Monoclinic Ru2IrAg from first principles

This crystal was derived from Ru2IrPt (Cm; itself made from Ru by substitution) by replacing Pt by Ag.

How was it computed?
The geometry is from PBEsol (VASP, 450 eV cutoff) under symmetry constraints. Values from the machine-learned potential SevenNet-l3i5 follow a separate relaxation.

Computing times, on virtual CPUs of a shared server
Method | k-points | One run
PBEsol (VASP) | 13×9×13 | 2.5 min on 2 CPUs
LAK (VASP) | 13×9×13 | 3.4 min on 4 CPUs
SevenNet-l3i5 | n/a | under 1 s on 1 CPU
One run is the wall time to compute the 4-atom cell from scratch, at fixed geometry with those k-points, plus any analysis of its bands, orbitals and charges, which differs between methods.

The plasma energy is the unscreened one, from the bands' slopes on the Fermi surface, which was sampled on a fine grid of its own, and not on the k-mesh. It is not the plasmon's energy, which is shifted by transitions between bands. Among metals that have been measured, Drude fits to optical data mostly come within 10% of such values for simple and noble metals. They are up to about 40% lower for transition metals and their compounds, and lower still for strongly correlated ones. The mean over directions is a root mean square. Spin-orbit coupling can matter with Ir: in tests on metals with 5d elements, it lowered the plasma energy by 5% typically and 17% at most. The product ρλ of resistivity and mean free path follows from the Fermi surface alone, which was sampled on a fine grid of its own, and not on the k-mesh. It assumes one mean free path λ for all electrons, and gives neither ρ nor λ by itself. The smaller it is, the less resistivity a thin film's or wire's surfaces add. As a guide to real films it is rough: among metals that have been measured, fits to resistivity against thickness match it for some, and are larger for most, at times tenfold. The mean over directions is a harmonic one. Spin-orbit coupling can matter with Ir: in tests on W and Pt, it raised ρλ by 10 to 25%.

Where are the atoms?
data_Ru2IrAg
_symmetry_space_group_name_H-M 'Cm'
_symmetry_Int_Tables_number 8
_cell_length_a 10.073
_cell_length_b 2.715
_cell_length_c 4.718
_cell_angle_alpha 90
_cell_angle_beta 117.71
_cell_angle_gamma 90
loop_
_atom_site_label
_atom_site_fract_x
_atom_site_fract_y
_atom_site_fract_z
Ru1 0.373 0 0.7005
Ru2 0.6386 0 0.3143
Ir1 0.1125 0 0.7873
Ag1 0.8759 0 0.1979

What does the calculation predict?
Formation energy (eV/atom): PBEsol gives 0.388, SevenNet-l3i5 gives 0.384
Volume per atom (Å³): PBEsol gives 14.28, SevenNet-l3i5 gives 14.98
Drude plasma energy (mean over directions), in eV: PBEsol gives 4.67
Resistivity times mean free path, ρλ (mean over directions), in 10⁻¹⁶ Ω m²: PBEsol gives 7.26

It has no band gap in PBEsol, and the states at the Fermi level are mainly Ru d and Ir d.

What is known of its stability?
At 0 K, SevenNet-l3i5 finds it unstable, with imaginary vibration in a supercell of 64 atoms (down to 44i cm⁻¹). In PBEsol it is unstable against its elements.